ZrSnGeSi3N8 (R3m)

This crystal was modelled from Sn2GeSi3N8 (R3m; itself made from Si3N4 by substitution) by replacing 50% of the Sn by Zr in an ordered pattern.

Method
We optimised the atoms and lattice with plane-wave PBEsol in VASP, keeping the symmetry. We then ran the hybrid HSE06@PBE (GPAW) on the result. For comparison we relaxed it with the machine-learned potential PET-MAD-S 1.6.

Computing times, on virtual CPUs of a shared Intel Xeon server
Method | k-points | One run
PBEsol (VASP) | 5×5×5 | not given
GLLB-SC (GPAW) | 5×5×5 | 2.4 min on 2 CPUs
HSE06@PBE (GPAW) | 3×3×3 | 2.3 min on 4 CPUs
PET-MAD-S 1.6 | n/a | under 1 s on 1 CPU
One run is the wall time to compute the 14-atom cell from scratch, at fixed geometry with those k-points, plus any analysis of its bands, orbitals and charges, which differs between methods.

Structure
The crystal is trigonal (R3m). Its primitive cell in POSCAR format:
ZrSnGeSi3N8
1.0
2.9132 1.6819 4.8927
-2.9132 1.6819 4.8927
0 -3.3638 4.8927
N Si Ge Zr Sn
8 3 1 1 1
Direct
0.8751 0.8751 0.4227
0.8508 0.3693 0.3693
0.3693 0.8508 0.3693
0.3888 0.3888 0.3888
0.8751 0.4227 0.8751
0.8595 0.8595 0.8595
0.3693 0.3693 0.8508
0.4227 0.8751 0.8751
0.6266 0.1194 0.6266
0.1194 0.6266 0.6266
0.6266 0.6266 0.1194
0.2421 0.2421 0.2421
0.6221 0.6221 0.6221
0.0025 0.0025 0.0025

Properties
Property | Method and value
Band gap (eV) | PBEsol gives 0.99, HSE06@PBE gives 2.21
Formation energy (eV/atom) | PBEsol gives −0.707, PET-MAD-S 1.6 gives −0.672
Volume per atom (Å³) | PBEsol gives 10.27, PET-MAD-S 1.6 gives 10.25
Bulk modulus (GPa) | PBEsol gives 221, PET-MAD-S 1.6 gives 232
Harmonic-mean electron mass (m_e) | PBEsol gives 0.227

In PBEsol the gap is direct; the valence edge is mainly N p.

Stability
At 0 K, PBEsol finds no imaginary vibration at the zone centre. Its PBEsol energy of mixing from Sn2GeSi3N8 and Zr2GeSi3N8 in the R3m structure is +12 meV/atom.